Crystal record: Cr3W6Ta2 (C2/m)

This crystal was modelled from V3W6Mo2 (C2/m) by replacing V by Cr, then replacing Mo by Ta.

How was it computed?
Our DFT code relaxed the cell in r2SCAN, with our DFT code's soft PAW datasets, plane waves to 500 eV, Gaussian smearing of 0.1 eV. A copy was also relaxed with the hybrid HSE06 (our DFT code) and PBEsol (our DFT code).

Computing times, on virtual CPUs of a shared AMD EPYC server
Method | k-points | One run
r2SCAN (our DFT code) | 11×7×7 | 1.8 min on 2 CPUs
r2SCAN (VASP) | 11×7×7 | not given
PBEsol (our DFT code) | 11×7×7 | 2.2 min on 1 CPU
r2SCAN (our DFT code, second run) | 11×7×7 | 93 s on 6 CPUs
OFR2 (VASP) | 11×7×7 | not given
HSE06 (our DFT code) | 10×7×7 | 53 s on 16 CPUs
HISS (our DFT code) | 10×7×7 | 66 s on 16 CPUs
One run is the wall time to compute the 11-atom cell from scratch, at fixed geometry with those k-points, plus any analysis of its bands, orbitals and charges, which differs between methods.

The properties listed below are for a state with no moment on Cr. HSE06 tends to make a metal's bands too wide and its moments too large, so a GGA is often nearer to measurement. The density of states is a broadened average over interpolated bands, and can be 20% or more from the value at the Fermi level itself.

What does the calculation predict?
Property | r2SCAN | HSE06 | PBEsol
Formation energy (eV/atom) | 0.135 | 0.344 | 0.064
Volume per atom (Å³) | 15.16 | 15.09 | 14.92
Bulk modulus (GPa) | n/a | n/a | 280
Density of states within 0.4 eV of E_F (states/eV per atom) | 0.53 | 0.39 | 0.61
Shear modulus (GPa) | n/a | n/a | 120
Debye temperature from elasticity (K) | n/a | n/a | 367

It has no band gap in r2SCAN, and the states at the Fermi level are mainly Cr d and W d. It has none in HSE06 or HISS either.

What is known of its stability?
At 0 K, PBEsol finds no imaginary vibration at the zone centre. In r2SCAN it is unstable against its elements.

Where are the atoms?
The crystal is monoclinic (C2/m). Its primitive cell in extended XYZ format, in Å:
11
Lattice="0.1888 0 -2.72 0 -4.3626 0 -14.0565 2.1813 0.0236" pbc="T T T"
Cr 0 0 0
Cr -8.779 -2.181 -1.47
Cr -5.089 0 -1.226
Ta -1.225 -2.181 -0.939
Ta -12.643 0 -1.758
W -11.364 -2.181 -0.724
W -2.504 0 -1.973
W -6.256 -2.181 -2.183
W -7.612 0 -0.513
W -3.907 -2.181 -0.236
W -9.961 0 -2.46